Relaxed structures: YSc2InN4

One point defect at a time was put into YSc2InN4: N vacancy (next to 1 In, 3 Sc and 2 Y); Y vacancy; N interstitial. The perfect cell has 32 atoms. Its lattice was held, and the atoms relaxed.

A neutral N interstitial in YSc2InN4 (I-4m2), 32-atom cell, spin-polarized, relaxed in PBE (VASP):
33
Lattice="4.6787 4.6787 0 -4.6787 4.6787 0 0 -4.6787 9.3375" pbc="T T T"
N 0.037 2.308 0.043
N 0.037 6.972 0.08
Sc 0.037 2.302 2.145
N -2.3 2.294 2.185
N 2.374 2.294 2.185
N 0.037 -0.156 2.304
In -2.307 4.647 2.305
In 2.38 4.647 2.305
Sc 0.037 7.011 2.274
N 0.037 4.574 2.397
N 0.037 1.804 4.172
N 0.037 6.987 4.504
Sc 0.037 -0.224 4.639
Y -2.219 2.304 4.608
Y 2.293 2.304 4.608
Sc 0.037 4.837 4.683
N -2.294 -0.025 4.751
N -2.311 4.653 4.751
N 0.037 2.785 5.061
N 0.037 -0.026 6.885
N 0.037 4.739 6.931
In 0.037 -2.357 7.009
Sc -2.311 -0.024 6.954
Sc 2.385 -0.024 6.954
N -2.303 2.308 7.055
N 2.376 2.309 7.055
In 0.037 2.306 7.184
N -2.297 -0.057 9.189
N 2.371 -0.057 9.189
Y 0.037 -0.032 9.302
Sc -2.307 2.322 9.288
Sc 2.38 2.322 9.288
Y 0.037 4.653 9.293
